Relaxed structures: CoV

In CoV, one Co atom in 16 was replaced by Al, Mn or Fe. All runs used one cell of 32 atoms, in which the atoms and the lattice relaxed.

Al substituting for Co in CoV (Pm-3m), 1 in 16, spin-polarized, relaxed in r2SCAN:
{"group": "Fm-3m", "cell": {"a": 11.599}, "sites": [["Al", "4b", 0, 0, 0.5], ["Co", "4a", 0, 0, 0], ["Co", "8c", 0.25, 0.25, 0.25], ["Co", "24d", 0, 0.25, 0.25], ["Co", "24e", 0, 0, 0.2543], ["V", "32f", 0.1237, 0.1237, 0.1237], ["V", "32f", 0.1287, 0.1287, 0.3713]]}

Al substituting for Co in CoV (Pm-3m), 1 in 16, spin-polarized, relaxed in PBEsol:
{"group": "Fm-3m", "cell": {"a": 11.478}, "sites": [["Al", "4b", 0, 0, 0.5], ["Co", "4a", 0, 0, 0], ["Co", "8c", 0.25, 0.25, 0.25], ["Co", "24d", 0, 0.25, 0.25], ["Co", "24e", 0, 0, 0.2559], ["V", "32f", 0.1231, 0.1231, 0.1231], ["V", "32f", 0.1293, 0.1293, 0.3707]]}

Mn substituting for Co in CoV (Pm-3m), 1 in 16, spin-polarized, relaxed in r2SCAN (doubtful):
{"group": "Fm-3m", "cell": {"a": 11.546}, "sites": [["Co", "4a", 0, 0, 0], ["Co", "8c", 0.25, 0.25, 0.25], ["Co", "24d", 0, 0.25, 0.25], ["Co", "24e", 0, 0, 0.2497], ["Mn", "4b", 0, 0, 0.5], ["V", "32f", 0.1243, 0.1243, 0.3757], ["V", "32f", 0.1251, 0.1251, 0.1251]]}

Mn substituting for Co in CoV (Pm-3m), 1 in 16, spin-polarized, relaxed in PBEsol:
{"group": "Fm-3m", "cell": {"a": 11.427}, "sites": [["Co", "4a", 0, 0, 0], ["Co", "8c", 0.25, 0.25, 0.25], ["Co", "24d", 0, 0.25, 0.25], ["Co", "24e", 0, 0, 0.2481], ["Mn", "4b", 0, 0, 0.5], ["V", "32f", 0.1236, 0.1236, 0.3764], ["V", "32f", 0.1254, 0.1254, 0.1254]]}

Fe substituting for Co in CoV (Pm-3m), 1 in 16, spin-polarized, relaxed in r2SCAN:
{"group": "Fm-3m", "cell": {"a": 11.554}, "sites": [["Co", "4a", 0, 0, 0], ["Co", "8c", 0.25, 0.25, 0.25], ["Co", "24d", 0, 0.25, 0.25], ["Co", "24e", 0, 0, 0.2499], ["Fe", "4b", 0, 0, 0.5], ["V", "32f", 0.1248, 0.1248, 0.3752], ["V", "32f", 0.125, 0.125, 0.125]]}

Fe substituting for Co in CoV (Pm-3m), 1 in 16, spin-polarized, relaxed in PBEsol:
{"group": "Fm-3m", "cell": {"a": 11.427}, "sites": [["Co", "4a", 0, 0, 0], ["Co", "8c", 0.25, 0.25, 0.25], ["Co", "24d", 0, 0.25, 0.25], ["Co", "24e", 0, 0, 0.2489], ["Fe", "4b", 0, 0, 0.5], ["V", "32f", 0.1242, 0.1242, 0.3758], ["V", "32f", 0.1253, 0.1253, 0.1253]]}
